Magnetic moments of Gd2HfCu9 (R-3m)

The starting structure is that of ZrTi2Ni9 (R-3m), with Ti replaced by Gd, Ni replaced by Cu, and Zr replaced by Hf.

Method
VASP relaxed the atoms and the lattice in PBE+U, with PBE PAW potentials (Cu, Gd, Hf_pv), a 520 eV cutoff, Gaussian smearing of 0.1 eV, U = 6 eV on Gd f and 6×6×6 k-points along the computed cell's own vectors. The spins are collinear and spin–orbit coupling is left out, so no moment has an orbital part. An atom's moment is the part within a sphere round it, so the atoms' moments needn't add up to the cell's. In a test, a search of spin orders like the one below ended with antiparallel spins for three in four known antiferromagnets, and with parallel ones for seven in eight ferromagnets.

Computing times, on virtual CPUs of a shared server
Method | k-points | Work | Runs | Total CPU time
PBE+U (VASP) | 6×6×6 | 1 cell of 12 atoms, relaxed | 6 | 17 h
A total includes any relaxation, mostly from another method's geometry, and further runs for band edges, spin states, other properties or references, whose cells and meshes can differ.

A machine-learned potential finds that the relaxed structure, once disturbed, distorts and gains about 25 meV per atom or more. The PBE+U formation energy is against the pure elements, each relaxed by the same method, and has no fitted corrections. In a test on known compounds, such values lay typically 0.05 eV per atom from measured enthalpies, and over 0.18 in one case of ten. It doesn't show whether the crystal is stable against other compounds.

Structure
The crystal is trigonal, R-3m (No. 166, hexagonal axes), with a = 6.012 Å, c = 18.825 Å. These and the sites are of the conventional cell, and the computed one has 12 atoms.

Element | Site | Position | Spin moment in PBE+U (μB)
Cu | 9e | 0, 1/2, 0 | 0.00
Cu | 18h | 0.1953, 0.3907, 0.1037 | 0.00
Gd | 6c | 0, 0, 0.2095 | 6.94
Hf | 3a | 0, 0, 0 | −0.03

Results
Property | Method and value
Net spin moment of the 12-atom cell | PBE+U gives 14.59 μB
Formation energy | PBE+U gives −0.055 eV/atom
Volume | PBE+U gives 16.37 Å³ per atom

In PBE+U the state given has parallel spins, and no gap or one of under 0.1 eV. Its spins started with sizes of 7 μB on Gd. The crystal was first relaxed from a start with parallel spins, and two other patterns of signs were then tried at that geometry. The first state is the one given. The nearest other had antiparallel spins that cancel, and lay within 1 meV per atom of Gd of it, above or below. So small a difference leaves the true order open. The relaxation kept the symmetry of the atoms and their starting spins. Any distortions of under 0.02 Å were then averaged out.